Tetragonal Ag2YInSe4 from first principles

This crystal was derived from AgInTe2 (I-42d) by making a 1 + 1 superlattice of In and Y (001) planes, then replacing Te by Se.

VASP relaxed the cell in LDA, with PBE PAW potentials (Se, Y_sv, Ag, In_d), a 450 eV cutoff, Gaussian smearing of 0.02 eV. That geometry also served for the hybrid PBE0@PBE (GPAW). A copy was also relaxed with the machine-learned potential SevenNet-l3i5 and r2SCAN (VASP).

Computing times, on virtual CPUs of a shared server
Method | k-points | One run
LDA (VASP) | 5×5×5 | not given
r2SCAN (VASP) | 5×5×5 | not given
PBE0@PBE (GPAW) | 3×3×3 | 2.6 min on 2 CPUs
SevenNet-l3i5 | n/a | under 1 s on 1 CPU
One run is the wall time to compute the 8-atom cell from scratch, at fixed geometry with those k-points, plus any analysis of its bands, orbitals and charges, which differs between methods.

The crystal is tetragonal (I-4). Its primitive cell in POSCAR format:
Ag2YInSe4
1.0
0 0 5.9626
0 -5.9626 0
6.1591 2.9813 2.9813
Ag Y In Se
2 1 1 4
Direct
0 0 0
0.75 0.75 0.5
0.5 0.5 0
0.25 0.25 0.5
0.1124 0.3694 0.2583
0.3694 0.6293 0.7417
0.889 0.1124 0.7417
0.6293 0.889 0.2583

Y has 4 Se at 2.70 Å; In has 4 Se at 2.58 Å; Ag has 4 Se at 2.58 to 2.59 Å.

Band gap (eV): LDA gives 0.94, PBE0@PBE gives 2.68, r2SCAN gives 1.45
Formation energy (eV/atom): LDA gives −0.654, SevenNet-l3i5 gives −0.748, r2SCAN gives −0.876
Volume per atom (Å³): LDA gives 27.37, SevenNet-l3i5 gives 30.37, r2SCAN gives 29.24
Bulk modulus (GPa): LDA gives 58, SevenNet-l3i5 gives 43
Harmonic-mean electron mass (m_e): LDA gives 0.181, r2SCAN gives 0.237
Shear modulus (GPa): LDA gives 7, SevenNet-l3i5 gives 9
Debye temperature from elasticity (K): LDA gives 127, SevenNet-l3i5 gives 146

In LDA the gap is nearly direct; the valence edge is mainly Se p and Ag d.

At 0 K, LDA finds no imaginary vibration at the zone centre.